Relaxed structures: IrCoGa2

Films of IrCoGa2 with (110) faces were cut to different thicknesses. Each has the bulk's composition, and bare surfaces. The in-plane lattice was held at the bulk's, and all atoms relaxed.

IrCoGa2 (P4/mmm), spin-polarized, relaxed in r2SCAN+rVV10:
{"group": "P4/mmm", "cell": {"a": 2.932, "c": 5.883}, "sites": [["Co", "1a", 0, 0, 0], ["Ga", "2h", 0.5, 0.5, 0.2313], ["Ir", "1b", 0, 0, 0.5]]}

The (110) surface of IrCoGa2 (P4/mmm), 4.2 Å film, spin-polarized, relaxed in r2SCAN:
8
Lattice="5.9055 0 0 0 4.1598 0 0 0 15.0836" pbc="T T F"
Ga 1.526 0 6.339
Ga 4.379 0 6.339
Ir 2.953 2.08 6.511
Co 0 2.08 6.704
Co 0 0 8.38
Ir 2.953 0 8.573
Ga 1.526 2.08 8.744
Ga 4.379 2.08 8.744

The (110) surface of IrCoGa2 (P4/mmm), 4.2 Å film, spin-polarized, relaxed in PBEsol:
8
Lattice="5.8198 0 0 0 4.1669 0 0 0 15.0836" pbc="T T F"
Ga 1.483 0 6.28
Ga 4.337 0 6.28
Ir 2.91 2.083 6.553
Co 0 2.083 6.835
Co 0 0 8.248
Ir 2.91 0 8.531
Ga 1.483 2.083 8.804
Ga 4.337 2.083 8.804

The (110) surface of IrCoGa2 (P4/mmm), 4.2 Å film, spin-polarized, relaxed in r2SCAN+rVV10:
8
Lattice="5.8839 0 0 0 4.1469 0 0 0 15.0836" pbc="T T F"
Ga 1.518 0 6.333
Ga 4.366 0 6.333
Ir 2.942 2.073 6.517
Co 0 2.073 6.71
Co 0 0 8.374
Ir 2.942 0 8.567
Ga 1.518 2.073 8.751
Ga 4.366 2.073 8.751

The (110) surface of IrCoGa2 (P4/mmm), 6.3 Å film, spin-polarized, relaxed in r2SCAN:
12
Lattice="5.9055 0 0 0 4.1598 0 0 0 17.1672" pbc="T T F"
Ga 1.499 0 6.289
Ga 4.407 0 6.289
Ir 2.953 2.08 6.538
Co 0 2.08 6.606
Co 0 0 8.584
Ir 2.953 0 8.584
Ga 1.485 2.08 8.584
Ga 4.421 2.08 8.584
Co 0 2.08 10.561
Ir 2.953 2.08 10.63
Ga 1.499 0 10.878
Ga 4.407 0 10.878

The (110) surface of IrCoGa2 (P4/mmm), 6.3 Å film, spin-polarized, relaxed in PBEsol:
12
Lattice="5.8198 0 0 0 4.1669 0 0 0 17.1672" pbc="T T F"
Ga 1.393 0 6.353
Ga 4.426 0 6.353
Co 0 2.083 6.636
Ir 2.91 2.083 6.586
Co 0 0 8.584
Ir 2.91 0 8.584
Ga 1.371 2.083 8.584
Ga 4.449 2.083 8.584
Co 0 2.083 10.531
Ir 2.91 2.083 10.581
Ga 1.393 0 10.814
Ga 4.426 0 10.814

The (110) surface of IrCoGa2 (P4/mmm), 6.3 Å film, spin-polarized, relaxed in r2SCAN+rVV10:
12
Lattice="5.8839 0 0 0 4.1469 0 0 0 17.1672" pbc="T T F"
Ga 1.489 0 6.293
Ga 4.395 0 6.293
Ir 2.942 2.073 6.542
Co 0 2.073 6.613
Co 0 0 8.584
Ir 2.942 0 8.584
Ga 1.477 2.073 8.584
Ga 4.407 2.073 8.584
Co 0 2.073 10.554
Ir 2.942 2.073 10.625
Ga 1.489 0 10.875
Ga 4.395 0 10.875

The (110) surface of IrCoGa2 (P4/mmm), 8.3 Å film, spin-polarized, relaxed in r2SCAN:
16
Lattice="5.9055 0 0 0 4.1598 0 0 0 19.2507" pbc="T T F"
Ga 1.43 0 6.352
Ga 4.475 0 6.352
Co 0 2.08 6.578
Ir 2.953 2.08 6.568
Co 0 0 8.611
Ir 2.953 0 8.636
Ga 1.387 2.08 8.568
Ga 4.519 2.08 8.568
Co 0 2.08 10.639
Ir 2.953 2.08 10.615
Ga 1.387 0 10.683
Ga 4.519 0 10.683
Co 0 0 12.673
Ir 2.953 0 12.683
Ga 1.43 2.08 12.899
Ga 4.475 2.08 12.899

The (110) surface of IrCoGa2 (P4/mmm), 8.3 Å film, spin-polarized, relaxed in PBEsol:
16
Lattice="5.8198 0 0 0 4.1669 0 0 0 19.2507" pbc="T T F"
Ga 1.393 0 6.326
Ga 4.427 0 6.326
Co 0 2.083 6.642
Ir 2.91 2.083 6.59
Co 0 0 8.61
Ir 2.91 0 8.625
Ga 1.361 2.083 8.585
Ga 4.458 2.083 8.585
Co 0 2.083 10.641
Ir 2.91 2.083 10.626
Ga 1.361 0 10.665
Ga 4.458 0 10.665
Co 0 0 12.609
Ir 2.91 0 12.661
Ga 1.393 2.083 12.924
Ga 4.427 2.083 12.924

The (110) surface of IrCoGa2 (P4/mmm), 8.3 Å film, spin-polarized, relaxed in r2SCAN+rVV10:
16
Lattice="5.8839 0 0 0 4.1469 0 0 0 19.2507" pbc="T T F"
Ga 1.421 0 6.358
Ga 4.463 0 6.358
Co 0 2.073 6.587
Ir 2.942 2.073 6.575
Co 0 0 8.614
Ir 2.942 0 8.636
Ga 1.379 2.073 8.572
Ga 4.505 2.073 8.572
Co 0 2.073 10.637
Ir 2.942 2.073 10.614
Ga 1.379 0 10.679
Ga 4.505 0 10.679
Co 0 0 12.663
Ir 2.942 0 12.676
Ga 1.421 2.073 12.892
Ga 4.463 2.073 12.892
